Computed properties of BeK2SiTeSe3 (P1)

BeK2SiTeSe3 was modelled from BeAg2SiTe4 (I-4) by replacing 75% of the Te by Se in an ordered pattern, then replacing Ag by K.

How was it computed?
We optimised the atoms and lattice with plane-wave PBEsol in GPAW. We then ran the hybrid HSE06 (VASP) on the result. For comparison we relaxed it with the machine-learned potential PET-MAD-S 1.6.

Computing times, on virtual CPUs of a shared Intel Xeon server
Method | k-points | One run
PBEsol (GPAW) | 5×5×7 | 3.7 min on 4 CPUs
r2SCAN (VASP) | 5×5×7 | not given
HSE06 (VASP) | 3×3×4 | not given
PET-MAD-S 1.6 | n/a | under 1 s on 1 CPU
One run is the wall time to compute the 8-atom cell from scratch, at fixed geometry with those k-points, plus any analysis of its bands, orbitals and charges, which differs between methods. Semilocal runs correct the energies, forces and stresses of HSE06 (VASP) for a coarse k-mesh, and a single run's time leaves them out.

The cell's proportions changed by 52% as it relaxed. Spin-orbit coupling is left out of the properties listed below, though the crystal holds Te. The HSE06 k-mesh is coarse, which can put its gap about 0.05 eV off.

Where are the atoms?
The crystal is triclinic (P1). Its primitive cell in POSCAR format:
BeK2SiTeSe3
1.0
-3.5511 3.7724 4.3
3.5524 -3.5076 4.2021
3.5136 3.4711 -4.2016
Be Si K Se Te
1 1 2 3 1
Direct
0.5177 0.5148 0.0217
0.7325 0.2485 0.4977
0.0113 0.0031 0.9755
0.2555 0.7351 0.4907
0.4651 0.8672 0.1187
0.7495 0.3595 0.8938
0.6356 0.5331 0.4041
0.1327 0.2386 0.5979

Be has 3 Se at 2.22 to 2.26 and 1 Te at 2.47 Å; Si has 3 Se at 2.30 to 2.31 and 1 Te at 2.53 Å.

What does the calculation predict?
Method | Band gap (eV) | Formation energy (eV/atom) | Volume per atom (Å³) | Bulk modulus (GPa)
PBEsol | 2.43 | −0.785 | 27.19 | n/a
HSE06 | 3.32 | n/a | n/a | n/a
PET-MAD-S 1.6 | n/a | −0.961 | 27.81 | 30

In PBEsol the gap is indirect; the valence edge is mainly Se p and Te p; the conduction edge is mainly Si s and Se p.

What is known of its stability?
At 0 K, PET-MAD-S 1.6 finds a vibration that is very soft or unstable.